Crystal record: ErV2Fe10 (Immm)

The starting structure is Materials Project mp-1225091.

VASP relaxed the atoms and the lattice in PBE, with PBE PAW potentials (V_pv, Fe_pv, Er_3), a 520 eV cutoff, Gaussian smearing of 0.1 eV and 6×6×6 k-points along the computed cell's own vectors. The spins are collinear and spin–orbit coupling is left out, so no moment has an orbital part. An atom's moment is the part within a sphere round it, so the atoms' moments needn't add up to the cell's. In a test, such moments on V to Ni lay typically 0.2 to 0.4 μB from measured ordered moments.

Computing times, on virtual CPUs of a shared server
Method | k-points | Work | Runs | Total CPU time
PBE (VASP) | 6×6×6 | 1 cell of 13 atoms, relaxed | 6 | 50 h
A total includes any relaxation, mostly from another method's geometry, and further runs for band edges, spin states, other properties or references, whose cells and meshes can differ.

The 4f electrons of Er are frozen in the core, as in Er³⁺, so no computed moment includes theirs. By Hund's rules the free ion has 9 μB, from spin and orbit together, and a crystal's field can lower that. The PBE formation energy is against the pure elements, each relaxed by the same method, and has no fitted corrections. In a test on known compounds, such values lay typically 0.05 eV per atom from measured enthalpies, and over 0.18 in one case of ten. It doesn't show whether the crystal is stable against other compounds.

Net spin moment of the 13-atom cell, without the 4f electrons of Er: PBE gives 16.58 μB
Formation energy: PBE gives −0.081 eV/atom
Volume: PBE gives 12.79 Å³ per atom

In PBE the state given has antiparallel spins that don't cancel, and no gap or one of under 0.1 eV. Its spins started with sizes of 2.5 μB on V and 3 μB on Fe. The crystal was first relaxed from a start with parallel spins, and one other pattern of signs was then tried at that geometry. That ended with much the same moments as the first. An order that wasn't tried may lie lower. The relaxation kept the symmetry of the atoms and their starting spins. Any distortions of under 0.02 Å were then averaged out.

The crystal is orthorhombic, Immm (No. 71), with a = 4.673 Å, b = 8.395 Å, c = 8.475 Å. These and the sites are of the conventional cell, and the computed one has 13 atoms.

Element | Site | Position | Spin moment in PBE, without the 4f electrons of Er (μB)
V | 4i | 0, 0, 0.3590 | −1.00
Fe | 4h | 1/2, 0.2242, 0 | 2.04
Fe | 4j | 1/2, 0, 0.2275 | 1.98
Fe | 8k | 1/4, 1/4, 1/4 | 1.69
Fe | 4g | 0, 0.3587, 0 | 2.37
Er | 2a | 0, 0, 0 | −0.38